Relaxed structures: BiSeO3Cl

In BiSeO3Cl, one Se atom in 4 was replaced by Al, Sb or Te. All runs used one cell of 24 atoms, in which the atoms and the lattice relaxed.

BiSeO3Cl (P212121), relaxed in HSE06:
{"group": "P2_12_12_1", "cell": {"a": 6.729, "b": 8.027, "c": 8.669}, "sites": [["Bi", "4a", 0.0391, 0.196, 0.3236], ["Cl", "4a", 0.2393, 0.4832, 0.3546], ["O", "4a", 0.1159, 0.8905, 0.3558], ["O", "4a", 0.1801, 0.8777, 0.9669], ["O", "4a", 0.2323, 0.1536, 0.1281], ["Se", "4a", 0.1631, 0.0891, 0.9491]]}

BiSeO3Cl (P212121), relaxed in PBEsol:
{"group": "P2_12_12_1", "cell": {"a": 6.478, "b": 7.924, "c": 8.694}, "sites": [["Bi", "4a", 0.0297, 0.1939, 0.3275], ["Cl", "4a", 0.2473, 0.4871, 0.3568], ["O", "4a", 0.1156, 0.8905, 0.3551], ["O", "4a", 0.1729, 0.8734, 0.9708], ["O", "4a", 0.2408, 0.1566, 0.1317], ["Se", "4a", 0.1545, 0.0917, 0.9549]]}

Al substituting for Se in BiSeO3Cl (P212121), 1 in 4, spin-polarized, relaxed in HSE06:
24
Lattice="6.6261 -0.263 0.1346 -0.3248 8.0659 0.2045 0.1812 0.2236 8.79" pbc="T T T"
Al 1.358 0.281 0.152
O 4.478 4.968 0.387
Cl 5.712 -0.108 0.546
O 1.258 6.572 0.452
Se 4.24 3.287 0.625
O 1.704 1.359 1.429
O 5.757 3.115 1.428
Bi 6.298 5.323 1.785
Bi 0.333 1.702 2.89
Cl 1.49 4.138 3.102
O 4.834 5.197 3.376
O 0.419 7.285 3.363
Se 1.881 7.473 4.211
O 1.979 1.084 4.334
O 5.285 3.063 4.874
Se 5.342 4.73 4.994
Cl 4.929 0.137 5.677
O 1.471 6.777 5.7
O 3.864 4.979 5.77
Bi 3.365 2.309 6.286
Bi 2.881 6.512 7.336
O 2.505 0.697 7.52
Cl 1.607 4.061 7.628
O 4.764 2.865 7.9

Al substituting for Se in BiSeO3Cl (P212121), 1 in 4, spin-polarized, relaxed in PBEsol (doubtful):
24
Lattice="6.4237 -0.2137 0.0738 -0.2588 7.9812 0.1778 0.0939 0.1898 8.8226" pbc="T T T"
Al 1.362 0.35 0.145
O 4.315 4.976 0.281
O 1.349 6.562 0.377
Cl 5.489 -0.04 0.497
Se 4.105 3.258 0.48
O 5.61 3.104 1.356
O 1.701 1.402 1.455
Bi 6.151 5.359 1.724
Bi 0.236 1.707 2.882
Cl 1.469 4.099 3.181
O 4.6 5.127 3.315
O 0.373 7.201 3.348
Se 1.835 7.351 4.274
O 1.872 1.088 4.387
O 5.152 2.963 4.806
Se 5.155 4.673 4.899
Cl 4.754 0.106 5.574
O 3.671 4.843 5.739
O 1.319 6.678 5.752
Bi 3.23 2.294 6.183
Bi 2.803 6.444 7.422
O 2.403 0.742 7.523
Cl 1.543 4.001 7.681
O 4.682 2.84 7.788

Al substituting for Se in BiSeO3Cl (P212121), 1 in 4, spin-polarized, relaxed in r2SCAN:
24
Lattice="6.4227 -0.2164 0.1022 -0.2581 8.0854 0.1942 0.134 0.2128 8.7784" pbc="T T T"
Al 1.284 0.333 0.124
O 4.32 4.996 0.343
O 1.314 6.658 0.421
Cl 5.428 -0.095 0.528
Se 4.083 3.296 0.57
O 1.63 1.408 1.402
O 5.584 3.127 1.422
Bi 6.167 5.378 1.745
Bi 0.265 1.715 2.898
Cl 1.535 4.111 3.138
O 0.443 7.28 3.312
O 4.687 5.247 3.354
Se 1.902 7.451 4.197
O 1.958 1.068 4.301
O 5.176 3.082 4.828
Se 5.234 4.765 4.96
Cl 4.848 0.197 5.656
O 1.425 6.792 5.687
O 3.754 5.001 5.755
Bi 3.222 2.323 6.2
Bi 2.839 6.549 7.372
O 2.351 0.757 7.462
Cl 1.495 4.156 7.635
O 4.629 2.873 7.838

Sb substituting for Se in BiSeO3Cl (P212121), 1 in 4, spin-polarized, relaxed in HSE06:
24
Lattice="6.5806 -0.0376 -0.0533 -0.0447 8.0581 0.0832 -0.0722 0.0918 8.8027" pbc="T T T"
O 4.365 4.994 0.333
Se 4.249 3.3 0.478
Cl 5.006 7.943 1.119
O 1.435 1.384 1.183
O 5.701 3.157 1.36
Bi 6.277 5.514 1.59
Bi 0.266 1.626 2.922
Cl 1.594 3.924 3.147
O 0.775 7.214 3.116
O 4.995 5.319 3.317
Se 2.213 7.358 3.999
O 2.169 1.003 4.076
O 5.442 3.129 4.751
Se 5.484 4.826 4.887
O 1.657 6.833 5.516
O 4.011 4.968 5.709
Cl 5.034 0.233 5.82
Bi 3.523 2.493 5.993
O 2.419 0.88 7.324
Bi 2.839 6.563 7.303
Cl 1.605 4.098 7.447
O 4.742 2.848 7.766
Sb 0.775 0.79 8.317
O 0.991 6.948 8.516

Sb substituting for Se in BiSeO3Cl (P212121), 1 in 4, spin-polarized, relaxed in PBEsol:
24
Lattice="6.2842 -0.0195 -0.0616 -0.0211 7.9606 0.0754 -0.0804 0.0824 8.7672" pbc="T T T"
O 4.095 4.971 0.305
Se 3.958 3.252 0.46
O 1.377 1.423 1.123
Cl 4.661 7.857 1.192
O 5.384 3.129 1.427
Bi 6.067 5.474 1.538
Bi 0.23 1.586 2.912
O 0.855 7.135 3.002
Cl 1.633 3.886 3.14
O 4.781 5.33 3.325
O 2.213 1.015 4.046
Se 2.267 7.24 3.979
O 5.277 3.052 4.701
Se 5.351 4.777 4.861
O 1.571 6.713 5.455
O 3.881 4.909 5.747
Cl 4.886 0.196 5.811
Bi 3.31 2.479 5.919
O 2.253 0.867 7.249
Bi 2.737 6.513 7.305
Cl 1.442 4.029 7.418
O 4.567 2.751 7.748
Sb 0.569 0.836 8.239
O 0.827 6.861 8.469

Sb substituting for Se in BiSeO3Cl (P212121), 1 in 4, spin-polarized, relaxed in r2SCAN:
24
Lattice="6.4089 -0.0262 -0.0515 -0.0298 8.031 0.0728 -0.0683 0.0807 8.7325" pbc="T T T"
O 4.192 4.974 0.341
Se 4.08 3.266 0.49
O 1.388 1.391 1.145
Cl 4.764 7.899 1.164
O 5.53 3.134 1.395
Bi 6.158 5.512 1.538
Bi 0.247 1.608 2.92
O 0.811 7.178 3.031
Cl 1.653 3.9 3.133
O 4.886 5.33 3.304
Se 2.252 7.298 3.938
O 2.217 0.986 4.013
O 5.376 3.122 4.729
Se 5.419 4.835 4.865
O 1.633 6.79 5.446
O 3.939 4.965 5.708
Cl 4.982 0.226 5.754
Bi 3.402 2.502 5.906
O 2.339 0.886 7.233
Bi 2.794 6.56 7.272
Cl 1.486 4.084 7.396
O 4.63 2.802 7.712
Sb 0.665 0.831 8.203
O 0.887 6.945 8.411

Te substituting for Se in BiSeO3Cl (P212121), 1 in 4, relaxed in HSE06:
24
Lattice="6.7601 -0.0188 -0.0081 -0.0228 8.0129 0.0257 -0.0109 0.0286 8.7234" pbc="T T T"
O 4.58 4.976 0.318
Se 4.47 3.281 0.461
O 1.517 1.274 1.173
Cl 5.169 7.883 1.219
O 5.959 3.117 1.272
Bi 6.481 5.534 1.561
Bi 0.283 1.595 2.88
Cl 1.616 3.895 3.106
O 0.769 7.144 3.131
O 5.176 5.234 3.256
Se 2.246 7.3 3.95
O 2.163 0.987 4.09
O 5.589 3.059 4.701
Se 5.638 4.759 4.829
O 1.767 6.786 5.5
Cl 5.031 0.126 5.634
O 4.145 4.901 5.623
Bi 3.665 2.441 5.918
Bi 3.045 6.482 7.214
O 2.627 0.874 7.386
Cl 1.763 4.063 7.437
O 4.943 2.793 7.635
Te 0.931 0.805 8.195
O 1.145 6.961 8.404

Te substituting for Se in BiSeO3Cl (P212121), 1 in 4, relaxed in PBEsol:
24
Lattice="6.5023 -0.0147 -0.0108 -0.0174 7.9061 0.0292 -0.014 0.0319 8.7404" pbc="T T T"
O 4.35 4.949 0.292
Se 4.239 3.223 0.416
O 1.522 1.28 1.199
Cl 4.913 7.817 1.216
O 5.736 3.074 1.276
Bi 6.299 5.46 1.526
Bi 0.226 1.565 2.91
Cl 1.618 3.876 3.13
O 0.746 7.049 3.125
O 4.926 5.194 3.233
Se 2.224 7.175 4.004
O 2.147 1.001 4.121
O 5.426 2.99 4.677
Se 5.477 4.723 4.793
O 1.645 6.671 5.539
Cl 4.902 0.095 5.646
O 3.98 4.845 5.644
Bi 3.469 2.422 5.89
Bi 2.983 6.412 7.264
O 2.53 0.86 7.399
Cl 1.63 3.973 7.476
O 4.802 2.748 7.62
Te 0.821 0.832 8.255
O 1.04 6.846 8.456

Te substituting for Se in BiSeO3Cl (P212121), 1 in 4, relaxed in r2SCAN:
24
Lattice="6.5903 -0.0138 -0.0076 -0.0164 7.9919 0.0251 -0.01 0.0279 8.6828" pbc="T T T"
O 4.399 4.96 0.332
Se 4.302 3.248 0.464
O 1.495 1.278 1.168
Cl 4.954 7.856 1.22
O 5.801 3.096 1.287
Bi 6.352 5.521 1.521
Bi 0.254 1.583 2.894
Cl 1.658 3.88 3.101
O 0.764 7.111 3.089
O 5.042 5.232 3.241
Se 2.249 7.247 3.926
O 2.177 0.972 4.056
O 5.519 3.063 4.699
Se 5.556 4.781 4.814
O 1.72 6.753 5.474
Cl 4.979 0.135 5.585
O 4.056 4.908 5.625
Bi 3.545 2.448 5.852
Bi 3.006 6.474 7.211
O 2.559 0.887 7.331
Cl 1.641 4.066 7.408
O 4.822 2.782 7.596
Te 0.855 0.837 8.152
O 1.062 6.955 8.356
